Relaxed structures: TiNbRu3Al

Films of TiNbRu3Al with (010) faces were cut to different thicknesses. Each has the bulk's composition, and bare surfaces. Indices refer to the conventional cell of the ordered crystal (Amm2). The in-plane lattice was held at the bulk's, and all atoms relaxed.

TiNbRu3Al (Amm2), relaxed in PBEsol (GPAW):
{"group": "Amm2", "cell": {"a": 3.085, "b": 4.301, "c": 12.932}, "sites": [["Al", "2a", 0, 0, 0.668], ["Nb", "2a", 0, 0, 0.0034], ["Ru", "2b", 0.5, 0, 0.1679], ["Ru", "2b", 0.5, 0, 0.4987], ["Ru", "2b", 0.5, 0, 0.8338], ["Ti", "2a", 0, 0, 0.3281]]}

The (010) surface of TiNbRu3Al (Amm2), 4.3 Å film, relaxed in r2SCAN (VASP):
12
Lattice="13.0038 0 0 0 3.1015 0 0 0 15.1498" pbc="T T F"
Ti 10.784 0 6.504
Ru 8.653 1.551 6.475
Al 2.18 0 6.563
Nb 6.556 0 6.551
Ru 0.029 1.551 6.596
Ru 4.308 1.551 6.674
Ru 10.809 1.551 8.476
Nb 0.054 0 8.598
Ti 4.282 0 8.646
Al 8.682 0 8.586
Ru 6.531 1.551 8.554
Ru 2.151 1.551 8.675

The (010) surface of TiNbRu3Al (Amm2), 4.3 Å film, relaxed in PBEsol (GPAW):
12
Lattice="12.9323 0 0 0 3.0846 0 0 0 15.1498" pbc="T T F"
Al 2.17 0 6.516
Ti 10.717 0 6.511
Ru 8.605 1.542 6.512
Nb 6.524 0 6.582
Ru 0.016 1.542 6.579
Ru 4.299 1.542 6.679
Ru 10.765 1.542 8.471
Nb 0.058 0 8.568
Ti 4.25 0 8.639
Al 8.637 0 8.634
Ru 2.139 1.542 8.638
Ru 6.482 1.542 8.571

The (010) surface of TiNbRu3Al (Amm2), 6.4 Å film, relaxed in r2SCAN (VASP):
18
Lattice="13.0038 0 0 0 3.1015 0 0 0 17.2996" pbc="T T F"
Nb 6.541 0 6.447
Al 2.197 0 6.532
Ti 10.769 0 6.53
Ru 4.417 1.551 6.577
Ru 8.629 1.551 6.604
Ru 12.946 1.551 6.577
Nb 0.066 0 8.65
Ti 4.302 0 8.65
Al 8.654 0 8.65
Ru 2.21 1.551 8.65
Ru 6.485 1.551 8.65
Ru 10.82 1.551 8.65
Ru 4.417 1.551 10.722
Ru 8.629 1.551 10.696
Ru 12.946 1.551 10.723
Al 2.197 0 10.768
Ti 10.769 0 10.769
Nb 6.541 0 10.852

The (010) surface of TiNbRu3Al (Amm2), 6.4 Å film, relaxed in PBEsol (GPAW):
18
Lattice="12.9323 0 0 0 3.0846 0 0 0 17.2996" pbc="T T F"
Al 2.182 0 6.515
Nb 6.502 0 6.465
Ti 10.716 0 6.543
Ru 4.402 1.542 6.593
Ru 8.58 1.542 6.609
Ru 12.865 1.542 6.594
Nb 0.072 0 8.65
Ti 4.274 0 8.65
Al 8.609 0 8.65
Ru 2.201 1.542 8.65
Ru 6.45 1.542 8.65
Ru 10.759 1.542 8.65
Ru 4.402 1.542 10.707
Ru 8.58 1.542 10.691
Ru 12.865 1.542 10.705
Al 2.182 0 10.784
Nb 6.502 0 10.835
Ti 10.716 0 10.756

The (010) surface of TiNbRu3Al (Amm2), 8.6 Å film, relaxed in r2SCAN (VASP):
24
Lattice="13.0038 0 0 0 3.1015 0 0 0 19.4494" pbc="T T F"
Nb 6.548 0 6.441
Ti 10.722 0 6.5
Al 2.211 0 6.557
Ru 4.409 1.551 6.602
Ru 8.634 1.551 6.592
Ru 12.992 1.551 6.574
Nb 0.04 0 8.576
Ti 4.294 0 8.629
Ru 6.483 1.551 8.628
Ru 10.832 1.551 8.611
Al 8.66 0 8.651
Ru 2.198 1.551 8.711
Ru 8.699 1.551 10.739
Al 2.158 0 10.798
Ti 10.796 0 10.82
Ru 4.33 1.551 10.838
Ru 12.985 1.551 10.821
Nb 6.542 0 10.873
Ru 10.911 1.551 12.848
Ti 4.22 0 12.95
Al 8.713 0 12.892
Ru 2.132 1.551 12.858
Ru 6.49 1.551 12.875
Nb 0.046 0 13.008

The (010) surface of TiNbRu3Al (Amm2), 8.6 Å film, relaxed in PBEsol (GPAW):
24
Lattice="12.9323 0 0 0 3.0846 0 0 0 19.4494" pbc="T T F"
Al 2.198 0 6.537
Nb 6.514 0 6.467
Ti 10.665 0 6.525
Ru 4.397 1.542 6.616
Ru 8.584 1.542 6.607
Ru 12.908 1.542 6.588
Nb 0.042 0 8.579
Ti 4.271 0 8.631
Ru 6.445 1.542 8.64
Ru 10.773 1.542 8.618
Al 8.611 0 8.664
Ru 2.187 1.542 8.706
Ru 8.654 1.542 10.743
Al 2.145 0 10.786
Ti 10.737 0 10.818
Ru 4.307 1.542 10.831
Ru 12.911 1.542 10.809
Nb 6.508 0 10.87
Ru 2.118 1.542 12.842
Ru 10.863 1.542 12.834
Ti 4.199 0 12.924
Al 8.664 0 12.912
Ru 6.441 1.542 12.862
Nb 0.048 0 12.982
